Relaxed structures: Sn5Si7

The amount of As in Sn5Si7 was varied, by putting it in place of one Si atom (site 2 of 7) in cells of 36, 24 and 12 atoms. In each cell the atoms and the lattice relaxed.

Sn5Si7 (Cm), relaxed in PBEsol (our DFT code):
{"group": "Cm", "cell": {"a": 18.154, "b": 4.142, "c": 8.348, "beta": 103.18}, "sites": [["Si", "2a", 0.0018, 0.5, 0.7611], ["Si", "2a", 0.0718, 0, 0.7887], ["Si", "2a", 0.0845, 0, 0.2941], ["Si", "2a", 0.2543, 0.5, 0.6372], ["Si", "2a", 0.3264, 0.5, 0.4345], ["Si", "2a", 0.3439, 0.5, 0.8971], ["Si", "2a", 0.4165, 0, 0.9354], ["Sn", "2a", 0.1617, 0, 0.0735], ["Sn", "2a", 0.1656, 0, 0.5946], ["Sn", "2a", 0.2639, 0.5, 0.1217], ["Sn", "2a", 0.412, 0, 0.4752], ["Sn", "2a", 0.4975, 0, 0.2369]]}

Sn5Si7 (Cm), relaxed in PBE (CP2K):
{"group": "Cm", "cell": {"a": 18.395, "b": 4.197, "c": 8.46, "beta": 103.14}, "sites": [["Si", "2a", 0.0834, 0.5, 0.0653], ["Si", "2a", 0.1561, 0, 0.1035], ["Si", "2a", 0.1733, 0, 0.5647], ["Si", "2a", 0.245, 0, 0.3628], ["Si", "2a", 0.4156, 0.5, 0.7063], ["Si", "2a", 0.4284, 0.5, 0.211], ["Si", "2a", 0.4985, 0, 0.2385], ["Sn", "2a", 0.0024, 0.5, 0.7629], ["Sn", "2a", 0.088, 0.5, 0.5242], ["Sn", "2a", 0.2369, 0, 0.8784], ["Sn", "2a", 0.334, 0.5, 0.4057], ["Sn", "2a", 0.3383, 0.5, 0.9265]]}

As substituting for Si (site 2 of 7) in Sn5Si7 (Cm), 4.76% As, relaxed in r2SCAN (our DFT code):
36
Lattice="-1.9 4.2042 8.1546 -9.0471 6.3049 -0.0046 -9.0483 -6.3066 -0.0053" pbc="T T T"
Si -7.64 -0.001 0.55
Si -7.644 4.198 0.528
Si -7.639 -4.2 0.553
Si -6.43 -2.103 0.838
Si -15.481 -0.007 0.828
Si -6.43 2.107 0.833
Si -10.704 -2.105 1.726
Si -1.68 -0.001 1.719
Si -10.707 2.106 1.709
Si -9.544 -4.213 1.937
Si -9.545 0.004 1.934
Si -9.542 4.21 1.928
Si -14.348 -0.02 2.951
Si -5.287 2.101 2.95
Si -14.349 4.224 2.956
Sn -12.847 2.102 3.208
Sn -12.813 -2.108 3.289
Sn -3.767 0.005 3.298
Sn -8.438 4.194 4.248
Sn -8.436 0.012 4.253
Sn -17.503 2.099 4.262
Si -6.98 2.104 4.609
Si -16.052 4.199 4.6
Si -7.001 6.307 4.604
Si -11.931 -2.116 5.753
As -11.914 2.101 5.758
Si -11.936 6.317 5.757
Sn -10.413 -0.069 6.237
Sn -10.414 4.272 6.234
Sn -10.453 8.404 6.225
Sn -15.487 4.222 7.15
Sn -6.437 2.106 7.166
Sn -6.437 6.282 7.153
Sn -13.803 2.099 7.614
Sn -4.702 4.197 7.565
Sn -13.758 6.312 7.563

As substituting for Si (site 2 of 7) in Sn5Si7 (Cm), 4.76% As, relaxed in PBEsol (our DFT code):
36
Lattice="-1.8919 4.1936 8.1211 -9.0094 6.2891 -0.0048 -9.0107 -6.291 -0.0054" pbc="T T T"
Si -7.609 4.189 0.53
Si -7.604 -4.19 0.556
Si -7.605 -0.001 0.552
Si -6.412 -2.097 0.842
Si -15.424 -0.007 0.83
Si -6.412 2.101 0.835
Si -10.653 -2.101 1.717
Si -1.67 -0.001 1.711
Si -10.656 2.102 1.701
Si -9.51 -4.205 1.925
Si -9.511 0.004 1.923
Si -9.507 4.201 1.916
Si -14.28 -0.021 2.937
Si -5.258 2.096 2.935
Si -14.282 4.214 2.943
Sn -12.788 2.097 3.192
Sn -12.755 -2.104 3.267
Sn -3.747 0.006 3.28
Sn -8.397 0.013 4.23
Sn -17.428 2.093 4.239
Sn -8.399 4.183 4.225
Si -6.946 2.099 4.59
Si -15.983 4.188 4.581
Si -6.968 6.291 4.584
Si -11.881 -2.113 5.725
As -11.861 2.095 5.734
Si -11.888 6.303 5.733
Sn -10.364 -0.071 6.213
Sn -10.367 4.263 6.211
Sn -10.404 8.382 6.203
Sn -6.423 2.101 7.141
Sn -15.434 4.212 7.124
Sn -6.422 6.264 7.127
Sn -4.687 4.185 7.532
Sn -13.709 6.297 7.535
Sn -13.752 2.093 7.583

As substituting for Si (site 2 of 7) in Sn5Si7 (Cm), 7.14% As, relaxed in r2SCAN (our DFT code):
24
Lattice="-0.0013 8.4065 -0.0035 1.9022 0.0032 -8.1786 -9.0472 -2.1003 -0.0021" pbc="T T T"
Si -5.735 0.002 -7.625
Si -5.745 4.208 -7.631
Si -4.529 2.106 -7.342
Si -4.527 6.308 -7.345
Si 0.216 4.205 -6.454
Si 0.259 0.003 -6.447
Si 1.407 2.114 -6.234
Si 1.404 6.297 -6.235
Si -3.403 2.118 -5.217
Si -3.395 6.295 -5.223
Sn -1.892 0.007 -4.966
Sn -1.867 4.204 -4.872
Sn -6.543 -0.005 -3.91
Sn -6.539 4.212 -3.913
Si -5.097 2.101 -3.559
Si -5.085 6.31 -3.563
As -0.973 0.001 -2.399
Si -0.998 4.203 -2.405
Sn -8.51 0.068 -1.916
Sn -8.51 4.14 -1.921
Sn -4.544 2.12 -1.003
Sn -4.538 6.289 -1.005
Sn -2.803 4.203 -0.588
Sn -2.855 0.004 -0.526

As substituting for Si (site 2 of 7) in Sn5Si7 (Cm), 7.14% As, relaxed in PBEsol (our DFT code):
24
Lattice="-0.0019 8.383 -0.0045 1.8954 0.0041 -8.1468 -9.0088 -2.0938 -0.0005" pbc="T T T"
Si -5.707 0.002 -7.591
Si -5.717 4.198 -7.596
Si -4.517 2.101 -7.308
Si -4.515 6.291 -7.31
Si 0.267 0.003 -6.42
Si 0.22 4.193 -6.43
Si 1.399 2.11 -6.214
Si 1.394 6.278 -6.215
Si -3.383 2.113 -5.198
Si -3.373 6.278 -5.205
Sn -1.879 0.008 -4.95
Sn -1.856 4.193 -4.858
Sn -6.512 -0.005 -3.898
Sn -6.507 4.203 -3.902
Si -5.073 2.096 -3.544
Si -5.058 6.294 -3.548
As -0.97 0 -2.39
Si -0.995 4.191 -2.399
Sn -8.47 0.069 -1.906
Sn -8.47 4.128 -1.912
Sn -4.538 2.117 -0.995
Sn -4.53 6.272 -0.996
Sn -2.795 4.192 -0.586
Sn -2.85 0.006 -0.52

As substituting for Si (site 2 of 7) in Sn5Si7 (Cm), 14.3% As, relaxed in r2SCAN (our DFT code):
12
Lattice="0 4.2172 0 -1.8893 0 8.2447 9.0196 -2.1086 0.0111" pbc="T T T"
Si 1.406 2.109 0.586
Si 2.604 0 0.85
Si 7.382 2.109 1.757
Si 8.521 0 1.976
Si 3.73 0 2.97
Sn 5.239 2.109 3.236
Sn 0.613 2.109 4.29
Si 2.062 0 4.657
As 6.134 2.109 5.833
Sn -1.308 2.109 6.345
Sn 2.589 0 7.231
Sn 4.283 2.109 7.743

As substituting for Si (site 2 of 7) in Sn5Si7 (Cm), 14.3% As, relaxed in PBEsol (our DFT code):
12
Lattice="0 4.2065 0 -1.883 0 8.2056 8.9816 -2.1032 0.0093" pbc="T T T"
Si 1.404 2.103 0.588
Si 2.585 0 0.851
Si 7.358 2.103 1.747
Si 8.48 0 1.96
Si 3.721 0 2.954
Sn 5.221 2.103 3.217
Sn 0.615 2.103 4.263
Si 2.056 0 4.634
As 6.106 2.103 5.802
Sn -1.297 2.103 6.315
Sn 2.561 0 7.199
Sn 4.254 2.103 7.707

As substituting for Si (site 2 of 7) in Sn5Si7 (Cm), 14.3% As, relaxed in PBE (CP2K):
12
Lattice="0 4.2698 0 -1.9136 0 8.3344 9.1155 -2.1349 0.0065" pbc="T T T"
Si 1.422 2.135 0.611
Si 2.615 0 0.874
Si 7.468 2.135 1.767
Si 8.604 0 1.982
Si 3.76 0 2.997
Sn 5.291 2.135 3.262
Sn 0.628 2.135 4.319
Si 2.086 0 4.698
As 6.202 2.135 5.895
Sn -1.306 2.135 6.417
Sn 2.605 0 7.317
Sn 4.315 2.135 7.823
